Crystal record: Ta4Mo2ZnGa3 (Amm2)

This crystal was modelled from Ta2MoGa2 (P4/mbm) by replacing 25% of the Ga by Zn in an ordered pattern.

r2SCAN: meta-GGA DFT (VASP), gave the structure
PBEsol: plane-wave DFT (GPAW), relaxed for itself
PET-OMAD-S: machine-learned potential, relaxed for itself
AM05: plane-wave DFT (VASP), at the r2SCAN geometry

Computing times, on virtual CPUs of a shared AMD EPYC server
Method | k-points | One run
r2SCAN (VASP) | 5×5×9 | not given
r2SCAN (GPAW) | 5×5×9 | 2.1 min on 8 CPUs
PBEsol (GPAW) | 5×5×9 | 2.9 min on 2 CPUs
AM05 (VASP) | 5×5×9 | not given
PET-OMAD-S | n/a | under 1 s on 1 CPU
One run is the wall time to compute the 10-atom cell from scratch, at fixed geometry with those k-points, plus any analysis of its bands, orbitals and charges, which differs between methods.

The density of states is a broadened average over interpolated bands, and can be 20% or more from the value at the Fermi level itself.

Formation energy (eV/atom): r2SCAN gives −0.208, PBEsol gives −0.162, PET-OMAD-S gives −0.167
Volume per atom (Å³): r2SCAN gives 15.89, PBEsol gives 15.76, PET-OMAD-S gives 15.61
Bulk modulus (GPa): PET-OMAD-S gives 197
Density of states within 0.4 eV of E_F (states/eV per atom): r2SCAN gives 0.30, PBEsol gives 0.33, AM05 gives 0.34

It has no band gap in r2SCAN, and the states at the Fermi level are mainly Ta d and Mo d.

At 0 K, PET-OMAD-S finds no imaginary vibration in a supercell of 20 atoms.

The crystal is orthorhombic, Amm2 (No. 38), with a = 3.504 Å, b = 9.553 Å, c = 9.498 Å. Its sites are Zn 2b (1/2, 0, 0.874); Ga 2b (1/2, 0, 0.125), 4e (1/2, 0.373, 0.001); Mo 4e (1/2, 0.250, 0.250); Ta 2a (0, 0, 0.677), 2a (0, 0, 0.325), 4d (0, 0.325, 0.499).